Relaxed structures: CdHgTe2

Films of CdHgTe2 with (110) faces were cut to different thicknesses. Each has the bulk's composition, and bare surfaces. The in-plane lattice was held at the bulk's, and all atoms relaxed.

CdHgTe2 (I-42d), relaxed in HSE06:
{"group": "I-42d", "cell": {"a": 6.561, "c": 13.135}, "sites": [["Cd", "4b", 0, 0, 0.5], ["Hg", "4a", 0, 0, 0], ["Te", "8d", 0.25, 0.75, 0.625]]}

CdHgTe2 (I-42d), relaxed in r2SCAN+D3(BJ)-ATM:
{"group": "I-42d", "cell": {"a": 6.53, "c": 13.078}, "sites": [["Cd", "4b", 0, 0, 0.5], ["Hg", "4a", 0, 0, 0], ["Te", "8d", 0.2489, 0.75, 0.625]]}

The (110) surface of CdHgTe2 (I-42d), 6.9 Å film, relaxed in HSE06:
12
Lattice="8.041 0.001 0 -2.6881 7.5783 0 0 0 17.6038" pbc="T T F"
Te 2.663 0.959 6.298
Te 5.37 4.742 6.315
Hg 2.922 3.641 6.979
Cd -2.493 7.432 6.982
Hg 3.718 0.214 8.802
Te 6.512 1.055 8.816
Cd 6.503 3.927 8.802
Te 1.172 4.878 8.787
Cd 2.88 3.655 10.622
Hg -2.466 7.396 10.625
Te 2.663 0.96 11.305
Te 5.356 4.723 11.289

The (110) surface of CdHgTe2 (I-42d), 6.9 Å film, relaxed in PBEsol:
12
Lattice="7.9643 0 0 -2.6634 7.5058 0 0 0 17.6038" pbc="T T F"
Te 2.641 0.946 6.304
Te 5.329 4.692 6.328
Hg 2.898 3.604 7.029
Cd -2.45 7.35 7.039
Hg 3.669 0.221 8.802
Te 6.433 1.059 8.808
Cd 6.422 3.902 8.802
Te 1.14 4.842 8.796
Cd 2.868 3.604 10.565
Hg -2.44 7.323 10.575
Te 2.642 0.947 11.3
Te 5.312 4.667 11.275

The (110) surface of CdHgTe2 (I-42d), 6.9 Å film, relaxed in r2SCAN:
12
Lattice="8.0438 -0.0004 0 -2.6903 7.5806 0 0 0 17.6038" pbc="T T F"
Te 2.66 0.962 6.279
Te 5.385 4.737 6.312
Hg 2.934 3.644 7.011
Cd -2.48 7.421 7.009
Hg 3.672 0.247 8.802
Te 6.5 1.054 8.804
Cd 6.508 3.924 8.802
Te 1.167 4.892 8.8
Cd 2.897 3.646 10.595
Hg -2.466 7.387 10.593
Te 2.659 0.961 11.325
Te 5.367 4.711 11.291

The (110) surface of CdHgTe2 (I-42d), 6.9 Å film, relaxed in r2SCAN+D3(BJ)-ATM:
12
Lattice="8.0051 -0.0008 0 -2.6778 7.5439 0 0 0 17.6038" pbc="T T F"
Te 2.655 0.956 6.274
Te 5.368 4.706 6.309
Hg 2.916 3.632 7.017
Cd -2.469 7.385 7.008
Hg 3.642 0.254 8.802
Te 6.465 1.048 8.799
Cd 6.474 3.907 8.802
Te 1.161 4.872 8.805
Cd 2.883 3.628 10.596
Hg -2.462 7.353 10.587
Te 2.65 0.95 11.33
Te 5.351 4.682 11.295

The (110) surface of CdHgTe2 (I-42d), 9.2 Å film, relaxed in HSE06:
16
Lattice="8.041 0.001 0 -2.6881 7.5783 0 0 0 19.9011" pbc="T T F"
Te 2.616 0.985 6.219
Te 5.328 4.765 6.251
Hg 2.945 3.613 7.084
Cd -2.451 7.401 7.116
Hg 3.95 0.065 8.478
Cd 6.583 3.857 8.592
Te 6.582 1.026 8.95
Te 1.222 4.817 8.902
Te 2.562 1.025 10.951
Te 5.243 4.817 10.999
Cd 2.562 3.857 11.309
Hg 7.97 0.065 11.423
Hg -1.076 3.613 12.817
Cd 1.57 7.401 12.785
Te 6.637 0.986 13.682
Te 1.307 4.765 13.65

The (110) surface of CdHgTe2 (I-42d), 9.2 Å film, relaxed in PBEsol:
16
Lattice="7.9643 0 0 -2.6634 7.5058 0 0 0 19.9011" pbc="T T F"
Te 2.595 0.969 6.24
Te 5.287 4.718 6.275
Hg 2.926 3.57 7.14
Cd -2.409 7.319 7.175
Hg 3.887 0.073 8.519
Cd 6.516 3.826 8.605
Te 1.202 4.772 8.932
Te 6.514 1.023 8.965
Te 2.531 1.023 10.936
Te 5.184 4.772 10.969
Cd 2.534 3.826 11.296
Hg 7.869 0.073 11.382
Cd 1.573 7.319 12.726
Hg -1.056 3.57 12.761
Te 1.305 4.718 13.626
Te 6.577 0.969 13.661

The (110) surface of CdHgTe2 (I-42d), 9.2 Å film, relaxed in r2SCAN:
16
Lattice="8.0438 -0.0004 0 -2.6903 7.5806 0 0 0 19.9011" pbc="T T F"
Te 2.595 0.99 6.193
Te 5.326 4.774 6.248
Hg 2.952 3.607 7.118
Cd -2.443 7.395 7.165
Hg 3.979 0.059 8.415
Cd 6.578 3.854 8.581
Te 1.209 4.821 8.92
Te 6.585 1.03 8.981
Te 2.563 1.031 10.92
Te 5.231 4.821 10.982
Cd 2.556 3.854 11.32
Hg 8.001 0.059 11.486
Cd 1.579 7.395 12.736
Hg -1.07 3.607 12.783
Te 6.617 0.99 13.708
Te 1.304 4.774 13.653

The (110) surface of CdHgTe2 (I-42d), 9.2 Å film, relaxed in r2SCAN+D3(BJ)-ATM:
16
Lattice="8.0051 -0.0008 0 -2.6778 7.5439 0 0 0 19.9011" pbc="T T F"
Te 2.584 0.986 6.192
Te 5.302 4.748 6.247
Hg 2.934 3.592 7.136
Cd -2.429 7.358 7.181
Hg 3.96 0.061 8.411
Cd 6.546 3.832 8.577
Te 1.201 4.8 8.935
Te 6.553 1.024 8.995
Te 2.551 1.024 10.906
Te 5.203 4.799 10.966
Cd 2.543 3.833 11.324
Hg 7.963 0.06 11.49
Cd 1.573 7.357 12.72
Hg -1.068 3.592 12.765
Te 6.586 0.986 13.709
Te 1.299 4.748 13.654

The (110) surface of CdHgTe2 (I-42d), 11.5 Å film, relaxed in HSE06:
20
Lattice="8.041 0.001 0 -2.6881 7.5783 0 0 0 22.1983" pbc="T T F"
Te 2.693 0.941 6.259
Te 5.395 4.724 6.268
Hg 2.985 3.595 7.022
Cd -2.417 7.383 7.032
Hg 3.862 0.099 8.662
Cd 6.59 3.874 8.682
Te 6.576 1.025 8.816
Te 1.238 4.816 8.806
Hg 7.968 0.052 11.099
Te 2.62 0.987 11.104
Cd 2.601 3.843 11.099
Te 5.299 4.78 11.094
Te 6.586 1.039 13.383
Te 1.228 4.802 13.392
Cd 3.906 0.073 13.517
Hg 6.551 3.907 13.536
Hg 2.964 3.564 15.176
Cd -2.413 7.388 15.166
Te 2.705 0.915 15.93
Te 5.366 4.727 15.94

The (110) surface of CdHgTe2 (I-42d), 11.5 Å film, relaxed in PBEsol:
20
Lattice="7.9643 0 0 -2.6634 7.5058 0 0 0 22.1983" pbc="T T F"
Te 2.67 0.923 6.288
Te 5.353 4.678 6.306
Hg 2.965 3.551 7.088
Cd -2.377 7.304 7.109
Hg 3.818 0.101 8.689
Cd 6.518 3.844 8.705
Te 6.504 1.026 8.839
Te 1.216 4.771 8.841
Hg 7.887 0.055 11.099
Te 2.594 0.98 11.108
Cd 2.578 3.804 11.099
Te 5.245 4.733 11.09
Te 6.509 1.033 13.359
Te 1.211 4.765 13.357
Cd 3.858 0.077 13.493
Hg 6.483 3.874 13.509
Hg 2.946 3.524 15.111
Cd -2.377 7.303 15.089
Te 2.682 0.896 15.893
Te 5.324 4.68 15.91

The (110) surface of CdHgTe2 (I-42d), 11.5 Å film, relaxed in r2SCAN:
20
Lattice="8.0438 -0.0004 0 -2.6903 7.5806 0 0 0 22.1983" pbc="T T F"
Te 2.691 0.938 6.243
Te 5.408 4.724 6.264
Hg 3.002 3.587 7.048
Cd -2.402 7.373 7.065
Hg 3.838 0.111 8.663
Cd 6.594 3.872 8.678
Te 6.57 1.027 8.81
Te 1.234 4.819 8.813
Hg 7.962 0.057 11.099
Te 2.62 0.991 11.115
Cd 2.599 3.845 11.099
Te 5.296 4.78 11.083
Te 6.583 1.045 13.388
Te 1.225 4.805 13.385
Cd 3.909 0.071 13.52
Hg 6.532 3.926 13.536
Hg 2.977 3.551 15.15
Cd -2.399 7.378 15.133
Te 2.71 0.904 15.934
Te 5.369 4.73 15.956

The (110) surface of CdHgTe2 (I-42d), 11.5 Å film, relaxed in r2SCAN+D3(BJ)-ATM:
20
Lattice="8.0051 -0.0008 0 -2.6778 7.5439 0 0 0 22.1983" pbc="T T F"
Te 2.685 0.93 6.248
Te 5.388 4.695 6.267
Hg 2.985 3.572 7.064
Cd -2.39 7.337 7.078
Hg 3.813 0.115 8.673
Cd 6.56 3.853 8.683
Te 6.536 1.021 8.82
Te 1.226 4.798 8.825
Hg 7.922 0.058 11.099
Te 2.607 0.985 11.118
Cd 2.588 3.825 11.099
Te 5.271 4.757 11.081
Te 6.551 1.042 13.379
Te 1.216 4.783 13.373
Cd 3.89 0.072 13.515
Hg 6.494 3.911 13.526
Hg 2.959 3.535 15.134
Cd -2.386 7.342 15.12
Te 2.704 0.896 15.931
Te 5.349 4.702 15.951

The (110) surface of CdHgTe2 (I-42d), 13.8 Å film, relaxed in HSE06:
24
Lattice="8.041 0.001 0 -2.6881 7.5783 0 0 0 24.4956" pbc="T T F"
Te 2.677 0.948 6.223
Te 5.379 4.728 6.239
Hg 2.984 3.588 7.042
Cd -2.41 7.374 7.057
Hg 3.924 0.064 8.559
Cd 6.611 3.846 8.612
Te 1.249 4.798 8.846
Te 6.601 1.009 8.867
Te 2.626 0.986 11.004
Te 5.288 4.785 11.006
Hg 7.995 0.051 11.219
Cd 2.603 3.829 11.183
Cd 3.947 0.039 13.312
Hg 6.651 3.84 13.277
Te 6.632 0.995 13.489
Te 1.282 4.775 13.491
Te 2.593 1.009 15.65
Te 5.257 4.798 15.629
Cd 7.955 0.057 15.883
Hg 2.58 3.853 15.937
Cd -1.066 3.584 17.438
Hg 1.64 7.377 17.453
Te 6.723 0.939 18.257
Te 1.333 4.737 18.273

The (110) surface of CdHgTe2 (I-42d), 13.8 Å film, relaxed in PBEsol:
24
Lattice="7.9643 0 0 -2.6634 7.5058 0 0 0 24.4956" pbc="T T F"
Te 2.65 0.934 6.263
Te 5.331 4.686 6.285
Hg 2.961 3.547 7.124
Cd -2.373 7.296 7.148
Hg 3.882 0.065 8.593
Cd 6.541 3.814 8.638
Te 6.533 1.008 8.914
Te 1.225 4.755 8.901
Te 2.604 0.979 11.013
Te 5.234 4.734 11.005
Hg 7.92 0.046 11.235
Cd 2.582 3.789 11.201
Cd 3.913 0.036 13.295
Hg 6.588 3.799 13.261
Te 6.566 0.981 13.491
Te 1.273 4.732 13.483
Te 2.557 1.002 15.594
Te 5.202 4.761 15.581
Cd 7.873 0.061 15.857
Hg 2.55 3.818 15.903
Cd -1.041 3.543 17.347
Hg 1.629 7.3 17.372
Te 6.663 0.933 18.211
Te 1.318 4.687 18.233

The (110) surface of CdHgTe2 (I-42d), 13.8 Å film, relaxed in r2SCAN:
24
Lattice="8.0438 -0.0004 0 -2.6903 7.5806 0 0 0 24.4956" pbc="T T F"
Te 2.665 0.952 6.201
Te 5.38 4.733 6.232
Hg 2.993 3.583 7.077
Cd -2.399 7.367 7.098
Hg 3.931 0.064 8.524
Cd 6.608 3.843 8.598
Te 6.604 1.011 8.884
Te 1.239 4.8 8.866
Te 2.632 0.99 10.99
Te 5.278 4.784 10.986
Cd 2.598 3.827 11.2
Hg 8.009 0.05 11.253
Hg 6.663 3.84 13.243
Cd 3.943 0.037 13.296
Te 6.624 0.994 13.509
Te 1.287 4.78 13.505
Te 2.584 1.01 15.63
Te 5.259 4.802 15.612
Cd 7.953 0.053 15.897
Hg 2.586 3.855 15.972
Cd -1.054 3.576 17.398
Hg 1.648 7.374 17.418
Te 6.725 0.943 18.264
Te 1.32 4.742 18.295

The (110) surface of CdHgTe2 (I-42d), 13.8 Å film, relaxed in r2SCAN+D3(BJ)-ATM:
24
Lattice="8.0051 -0.0008 0 -2.6778 7.5439 0 0 0 24.4956" pbc="T T F"
Te 2.655 0.947 6.209
Te 5.357 4.707 6.241
Hg 2.976 3.569 7.105
Cd -2.387 7.33 7.123
Hg 3.909 0.066 8.532
Cd 6.576 3.823 8.605
Te 6.571 1.005 8.907
Te 1.231 4.779 8.892
Te 2.619 0.984 10.99
Te 5.252 4.763 10.983
Cd 2.588 3.806 11.213
Hg 7.97 0.05 11.268
Hg 6.631 3.822 13.228
Cd 3.927 0.034 13.282
Te 6.591 0.991 13.513
Te 1.281 4.756 13.506
Te 2.57 1.007 15.604
Te 5.232 4.777 15.588
Cd 7.915 0.051 15.891
Hg 2.57 3.838 15.963
Cd -1.048 3.558 17.373
Hg 1.637 7.341 17.391
Te 6.696 0.935 18.255
Te 1.316 4.719 18.286
